Relaxed structures: AlPS4

In AlPS4, every S atom was replaced by O, Se or Te. Each began in the structure of AlPS4, and the atoms and the lattice relaxed within its symmetry.

AlPO4 (I-42m), unstable to distortion according to a learned potential, relaxed in PBE+D3(BJ) (VASP):
{"group": "I-42m", "cell": {"a": 5.492, "c": 4.851}, "sites": [["Al", "2b", 0, 0, 0.5], ["O", "8i", 0.152, 0.152, 0.7882], ["P", "2a", 0, 0, 0]]}

AlPSe4 (I222), held on the lattice of AlPS4, relaxed in PBE+D3(BJ) (VASP):
{"group": "I222", "cell": {"a": 5.505, "b": 5.641, "c": 9.115}, "sites": [["Al", "2d", 0, 0.5, 0], ["P", "2a", 0, 0, 0], ["Se", "8k", 0.241, 0.2284, 0.8632]]}
